AgGaSSe (Pm)

The starting structure is that of SnS (Pnma), with half of the S replaced by Se and Sn replaced by equal parts of Ag and Ga in one ordered arrangement.

The geometry is from PBE+D3(BJ) (GPAW, 500 eV cutoff) under symmetry constraints.

Computing times, on virtual CPUs of a shared server
Method | k-points | One run
PBE+D3(BJ) (GPAW) | 10×10×4 | 2.8 min on 6 CPUs
One run is the wall time to compute the 8-atom cell from scratch, at fixed geometry with those k-points, plus any analysis of its bands, orbitals and charges, which differs between methods.

The density of states is a broadened average over interpolated bands, and can be 20% or more from the value at the Fermi level itself. The formation energy's elemental references include the S8 molecule.

Monoclinic, Pm (No. 6), with a = 3.843 Å, b = 3.786 Å, c = 10.406 Å, β = 90.2°
S 1a (0.765, 0, 0.3673), 1b (0.269, 1/2, 0.1278)
Ga 1a (0.748, 0, 0.6139), 1a (0.680, 0, 0.1321)
Se 1b (0.252, 1/2, 0.6241), 1a (0.766, 0, 0.8834)
Ag 1b (0.256, 1/2, 0.3700), 1b (0.263, 1/2, 0.8814)

Formation energy (eV/atom): PBE+D3(BJ) gives −0.314
Volume per atom (Å³): PBE+D3(BJ) gives 18.92
Density of states at E_F (states/eV per atom): PBE+D3(BJ) gives 0.36

It has no band gap in PBE+D3(BJ), and the states at the Fermi level are mainly Ag d, Se p and S p.

A sample of this composition has been made, with a cell that fits I-42d (Tang et al., 2003).